CrFeF3Br3 (R3)

This crystal was built from CrFeCl3Br3 (R3; itself made from FeCl3 by substitution) by replacing Cl by F.

rev-vdW-DF2: plane-wave DFT (VASP), gave the structure
PBE+U: local-orbital DFT (SIESTA; U = 3 eV on Cr 3d, U = 4 eV on Fe 3d), at the rev-vdW-DF2 geometry
LDA: plane-wave DFT (GPAW), at the rev-vdW-DF2 geometry

Computing times, on virtual CPUs of a shared server
Method | k-points | One run
rev-vdW-DF2 (VASP) | 5×5×5 | not given
LDA (GPAW) | 5×5×5 | 5 min on 2 CPUs
PBE+U (SIESTA) | 5×5×5 | not given
One run is the wall time to compute the 8-atom cell from scratch, at fixed geometry with those k-points, plus any analysis of its bands, orbitals and charges, which differs between methods.

The formation energy's elemental references include the Br2 molecule. Bulk CrFeF3Br3 was computed with one antiparallel order, which can lower its symmetry. At its relaxed geometry under rev-vdW-DF2, the parallel order ends about 100 meV per magnetic atom higher, and no other order was tried.

{"space_group": "R3 (No. 146, hexagonal axes)", "abc_angstrom": [5.901, 5.901, 16.086], "angles": [90, 90, 120], "sites": [["F", "9b", 0.5826, 0.0147, 0.072], ["Cr", "3a", 0, 0, 0.6756], ["Fe", "3a", 0, 0, 0.3515], ["Br", "9b", 0.3389, 0.0036, 0.2523]]}

Cr has 3 Br at 2.45 and 3 F at 1.97 Å; Fe has 3 Br at 2.55 and 3 F at 2.03 Å.

Band gap (eV): rev-vdW-DF2 gives 0.51, PBE+U gives 1.15, LDA gives 0.42
Formation energy (eV/atom): rev-vdW-DF2 gives −1.547
Spin moment per atom (μB): rev-vdW-DF2 gives 0.25, PBE+U gives 0.25, LDA gives 0.25
Volume per atom (Å³): rev-vdW-DF2 gives 20.22

In rev-vdW-DF2 the valence edge is mainly Cr d and Br p; the conduction edge is mainly Fe d. Local-orbital LDA in the program CP2K has no result, as it didn't converge within the allowed steps.